Relaxed structures: Ga8Te4Se3S

One point defect at a time was put into Ga8Te4Se3S: Se vacancy (site 1 of 3); S-on-Te antisite (site 3 of 4). The perfect cell has 48 atoms. Its lattice was held, and the atoms relaxed.

Ga8Te4Se3S (P3m1), relaxed in r2SCAN+D3(BJ) (VASP):
{"group": "P3m1", "cell": {"a": 3.9, "c": 32.732}, "sites": [["Ga", "1a", 0, 0, 0.0411], ["Ga", "1a", 0, 0, 0.4513], ["Ga", "1a", 0, 0, 0.5254], ["Ga", "1a", 0, 0, 0.9673], ["Ga", "1b", "1/3", "2/3", 0.2126], ["Ga", "1b", "1/3", "2/3", 0.2871], ["Ga", "1c", "2/3", "1/3", 0.7155], ["Ga", "1c", "2/3", "1/3", 0.7896], ["S", "1a", 0, 0, 0.1848], ["Se", "1a", 0, 0, 0.3203], ["Se", "1a", 0, 0, 0.8229], ["Se", "1c", "2/3", "1/3", 0.418], ["Te", "1a", 0, 0, 0.6748], ["Te", "1b", "1/3", "2/3", 0.0818], ["Te", "1b", "1/3", "2/3", 0.9265], ["Te", "1c", "2/3", "1/3", 0.5661]]}

A neutral Se vacancy (site 1 of 3) in Ga8Te4Se3S (P3m1), 48-atom cell, relaxed in r2SCAN+D3(BJ) (VASP):
47
Lattice="0 6.7553 0 -5.8502 -3.3776 0 0 0 32.7324" pbc="T T T"
Ga -3.901 0.002 1.043
Ga -0.004 0.002 1.037
Ga -1.953 3.376 1.043
Te -3.905 -2.252 2.376
Te -1.951 1.126 2.381
Te -0.003 4.506 2.376
Se -3.905 0.002 5.807
Se -0.004 0.002 5.806
Se -1.955 3.379 5.807
Ga -1.955 -1.124 6.898
Ga -3.905 2.254 6.898
Ga -0.005 2.253 6.898
Ga -1.951 -1.126 9.323
Ga -3.902 2.252 9.323
Ga -0.002 2.252 9.323
Te -3.903 0.001 10.657
Te -0.003 0.001 10.658
Te -1.953 3.378 10.657
Te -2.005 -1.099 14.217
Te -3.949 2.279 14.212
Te -0.052 2.284 14.217
Ga -0.05 0.028 15.54
Ga -3.952 0.031 15.552
Ga -2.004 3.406 15.552
Ga -3.953 0.031 17.98
Ga -0.052 0.029 17.963
Ga -2.004 3.407 17.98
Se -1.994 -1.091 19.065
Se -3.962 2.286 19.073
Se -0.052 2.271 19.065
Se -3.838 -0.023 22.23
Se -1.9 3.334 22.23
Ga -1.365 0.787 23.112
Ga -5.822 0.915 23.376
Ga -3.704 4.583 23.376
Ga -1.992 1.149 25.559
Ga -3.955 -2.28 25.821
Ga -0.004 4.563 25.821
S -3.957 -0.021 26.62
S -1.961 3.436 26.62
S -5.824 3.361 26.702
Te -3.9 -2.249 30.029
Te -1.955 1.128 30.018
Te -0.003 4.501 30.029
Ga -3.9 0.002 31.361
Ga -0.005 0.002 31.352
Ga -1.953 3.375 31.361

A neutral Se vacancy (site 1 of 3) in Ga8Te4Se3S (P3m1), 48-atom cell, relaxed in PBE+D3(BJ) (GPAW):
47
Lattice="0 6.7852 0 -5.8762 -3.3926 0 0 0 32.2398" pbc="T T T"
Ga -3.932 0.015 1.096
Ga -0.027 0.015 1.09
Ga -1.98 3.396 1.096
Te -3.94 -2.251 2.446
Te -0.021 4.536 2.446
Te -1.978 1.141 2.464
Se -3.944 0.014 5.628
Se -0.026 0.014 5.625
Se -1.986 3.407 5.628
Ga -1.985 -1.116 6.744
Ga -3.945 2.277 6.744
Ga -0.027 2.275 6.744
Ga -1.985 -1.115 9.192
Ga -3.946 2.277 9.193
Ga -0.027 2.276 9.192
Te -3.945 0.015 10.551
Te -0.028 0.015 10.554
Te -1.986 3.408 10.551
Te -2.006 -1.113 13.896
Te -3.949 2.279 13.884
Te -0.04 2.292 13.896
Ga -0.034 0.019 15.229
Ga -3.958 0.027 15.259
Ga -2.003 3.413 15.259
Ga -3.956 0.026 17.712
Ga -0.036 0.02 17.674
Ga -2.001 3.412 17.712
Se -1.984 -1.099 18.814
Se -3.97 2.291 18.831
Se -0.04 2.266 18.814
Se -3.884 -0.067 21.801
Se -1.885 3.396 21.801
Ga -1.212 0.699 22.699
Ga -5.819 0.858 23.033
Ga -3.654 4.609 23.033
Ga -1.993 1.15 25.182
Ga -5.867 1.175 25.499
Ga -3.952 4.492 25.499
S -3.957 -0.028 26.318
S -1.955 3.44 26.318
S -5.836 3.368 26.388
Te -1.981 1.143 29.524
Te -3.934 -2.249 29.551
Te -0.021 4.53 29.551
Ga -3.929 0.016 30.898
Ga -0.028 0.015 30.89
Ga -1.979 3.393 30.898

A neutral S-on-Te antisite (site 3 of 4) in Ga8Te4Se3S (P3m1), 48-atom cell, relaxed in r2SCAN+D3(BJ) (VASP):
{"group": "P31m", "cell": {"a": 6.755, "c": 32.732}, "sites": [["Ga", "1a", 0, 0, 0.0341], ["Ga", "1a", 0, 0, 0.4733], ["Ga", "1a", 0, 0, 0.5473], ["Ga", "1a", 0, 0, 0.9603], ["Ga", "2b", "1/3", "2/3", 0.0341], ["Ga", "2b", "1/3", "2/3", 0.4728], ["Ga", "2b", "1/3", "2/3", 0.547], ["Ga", "2b", "1/3", "2/3", 0.9603], ["Ga", "3c", 0, 0.3133, 0.2857], ["Ga", "3c", 0, 0.328, 0.2114], ["Ga", "3c", 0, 0.6667, 0.7129], ["Ga", "3c", 0, 0.6667, 0.7875], ["S", "1a", 0, 0, 0.3166], ["S", "1a", 0, 0, 0.8155], ["S", "2b", "1/3", "2/3", 0.8155], ["Se", "1a", 0, 0, 0.1762], ["Se", "1a", 0, 0, 0.6797], ["Se", "2b", "1/3", "2/3", 0.1792], ["Se", "2b", "1/3", "2/3", 0.6798], ["Se", "3c", 0, 0.3337, 0.5805], ["Te", "2b", "1/3", "2/3", 0.3251], ["Te", "3c", 0, 0.3322, 0.4323], ["Te", "3c", 0, 0.6664, 0.0749], ["Te", "3c", 0, 0.6667, 0.9196]]}

A neutral S-on-Te antisite (site 3 of 4) in Ga8Te4Se3S (P3m1), 48-atom cell, relaxed in PBE+D3(BJ) (GPAW):
{"group": "P31m", "cell": {"a": 6.785, "c": 32.24}, "sites": [["Ga", "1a", 0, 0, 0.0355], ["Ga", "1a", 0, 0, 0.4719], ["Ga", "1a", 0, 0, 0.5478], ["Ga", "1a", 0, 0, 0.9598], ["Ga", "2b", "1/3", "2/3", 0.0352], ["Ga", "2b", "1/3", "2/3", 0.4711], ["Ga", "2b", "1/3", "2/3", 0.5471], ["Ga", "2b", "1/3", "2/3", 0.9596], ["Ga", "3c", 0, 0.3136, 0.2871], ["Ga", "3c", 0, 0.3278, 0.211], ["Ga", "3c", 0, 0.6666, 0.712], ["Ga", "3c", 0, 0.6667, 0.7885], ["S", "1a", 0, 0, 0.3199], ["S", "1a", 0, 0, 0.8175], ["S", "2b", "1/3", "2/3", 0.8175], ["Se", "1a", 0, 0, 0.1742], ["Se", "1a", 0, 0, 0.6775], ["Se", "2b", "1/3", "2/3", 0.1774], ["Se", "2b", "1/3", "2/3", 0.6775], ["Se", "3c", 0, 0.3342, 0.582], ["Te", "2b", "1/3", "2/3", 0.3276], ["Te", "3c", 0, 0.3315, 0.4293], ["Te", "3c", 0, 0.6661, 0.0775], ["Te", "3c", 0, 0.667, 0.9177]]}
